Relaxed structures: Ti2AlC

Biaxial strain was applied to Ti2AlC in the (0001) plane. Positive strain is tensile. Indices refer to the conventional cell of the ordered crystal (P63/mmc). The atoms and the rest of the lattice relaxed, so that the only stress is the imposed one.

Ti2AlC (P63/mmc), -2% biaxial strain in the (0001) plane, relaxed in PBEsol (our DFT code):
{"group": "P6_3/mmc", "cell": {"a": 2.977, "c": 13.76}, "sites": [["Al", "2d", "1/3", "2/3", 0.75], ["C", "2a", 0, 0, 0], ["Ti", "4f", "1/3", "2/3", 0.0838]]}

Ti2AlC (P63/mmc), -2% biaxial strain in the (0001) plane, relaxed in LDA (Quantum ESPRESSO):
{"group": "P6_3/mmc", "cell": {"a": 2.954, "c": 13.633}, "sites": [["Al", "2d", "1/3", "2/3", 0.75], ["C", "2a", 0, 0, 0], ["Ti", "4f", "1/3", "2/3", 0.0841]]}

Ti2AlC (P63/mmc), -2% biaxial strain in the (0001) plane, relaxed in r2SCAN (our DFT code):
{"group": "P6_3/mmc", "cell": {"a": 2.994, "c": 13.832}, "sites": [["Al", "2d", "1/3", "2/3", 0.75], ["C", "2a", 0, 0, 0], ["Ti", "4f", "1/3", "2/3", 0.084]]}

Ti2AlC (P63/mmc), -1% biaxial strain in the (0001) plane, relaxed in PBEsol (our DFT code):
{"group": "P6_3/mmc", "cell": {"a": 3.007, "c": 13.694}, "sites": [["Al", "2d", "1/3", "2/3", 0.75], ["C", "2a", 0, 0, 0], ["Ti", "4f", "1/3", "2/3", 0.0836]]}

Ti2AlC (P63/mmc), -1% biaxial strain in the (0001) plane, relaxed in LDA (Quantum ESPRESSO):
{"group": "P6_3/mmc", "cell": {"a": 2.984, "c": 13.566}, "sites": [["Al", "2d", "1/3", "2/3", 0.75], ["C", "2a", 0, 0, 0], ["Ti", "4f", "1/3", "2/3", 0.0839]]}

Ti2AlC (P63/mmc), -1% biaxial strain in the (0001) plane, relaxed in r2SCAN (our DFT code):
{"group": "P6_3/mmc", "cell": {"a": 3.025, "c": 13.771}, "sites": [["Al", "2d", "1/3", "2/3", 0.75], ["C", "2a", 0, 0, 0], ["Ti", "4f", "1/3", "2/3", 0.0838]]}

Ti2AlC (P63/mmc), +1% biaxial strain in the (0001) plane, relaxed in PBEsol (our DFT code):
{"group": "P6_3/mmc", "cell": {"a": 3.068, "c": 13.571}, "sites": [["Al", "2d", "1/3", "2/3", 0.75], ["C", "2a", 0, 0, 0], ["Ti", "4f", "1/3", "2/3", 0.0832]]}

Ti2AlC (P63/mmc), +1% biaxial strain in the (0001) plane, relaxed in LDA (Quantum ESPRESSO):
{"group": "P6_3/mmc", "cell": {"a": 3.044, "c": 13.441}, "sites": [["Al", "2d", "1/3", "2/3", 0.75], ["C", "2a", 0, 0, 0], ["Ti", "4f", "1/3", "2/3", 0.0834]]}

Ti2AlC (P63/mmc), +1% biaxial strain in the (0001) plane, relaxed in r2SCAN (our DFT code):
{"group": "P6_3/mmc", "cell": {"a": 3.086, "c": 13.654}, "sites": [["Al", "2d", "1/3", "2/3", 0.75], ["C", "2a", 0, 0, 0], ["Ti", "4f", "1/3", "2/3", 0.0834]]}

Ti2AlC (P63/mmc), +2% biaxial strain in the (0001) plane, relaxed in PBEsol (our DFT code):
{"group": "P6_3/mmc", "cell": {"a": 3.098, "c": 13.511}, "sites": [["Al", "2d", "1/3", "2/3", 0.75], ["C", "2a", 0, 0, 0], ["Ti", "4f", "1/3", "2/3", 0.0829]]}

Ti2AlC (P63/mmc), +2% biaxial strain in the (0001) plane, relaxed in LDA (Quantum ESPRESSO):
{"group": "P6_3/mmc", "cell": {"a": 3.075, "c": 13.379}, "sites": [["Al", "2d", "1/3", "2/3", 0.75], ["C", "2a", 0, 0, 0], ["Ti", "4f", "1/3", "2/3", 0.0832]]}

Ti2AlC (P63/mmc), +2% biaxial strain in the (0001) plane, relaxed in r2SCAN (our DFT code):
{"group": "P6_3/mmc", "cell": {"a": 3.116, "c": 13.597}, "sites": [["Al", "2d", "1/3", "2/3", 0.75], ["C", "2a", 0, 0, 0], ["Ti", "4f", "1/3", "2/3", 0.0832]]}

Ti2AlC (P63/mmc), +2% biaxial strain in the (0001) plane, other dimensions held, relaxed in PBEsol (our DFT code):
{"group": "P6_3/mmc", "cell": {"a": 3.098, "c": 13.631}, "sites": [["Al", "2d", "1/3", "2/3", 0.75], ["C", "2a", 0, 0, 0], ["Ti", "4f", "1/3", "2/3", 0.0825]]}

Ti2AlC (P63/mmc), +2% biaxial strain in the (0001) plane, other dimensions held, relaxed in LDA (Quantum ESPRESSO):
{"group": "P6_3/mmc", "cell": {"a": 3.075, "c": 13.5}, "sites": [["Al", "2d", "1/3", "2/3", 0.75], ["C", "2a", 0, 0, 0], ["Ti", "4f", "1/3", "2/3", 0.0828]]}

Ti2AlC (P63/mmc), +2% biaxial strain in the (0001) plane, other dimensions held, relaxed in r2SCAN (our DFT code):
{"group": "P6_3/mmc", "cell": {"a": 3.116, "c": 13.712}, "sites": [["Al", "2d", "1/3", "2/3", 0.75], ["C", "2a", 0, 0, 0], ["Ti", "4f", "1/3", "2/3", 0.0827]]}
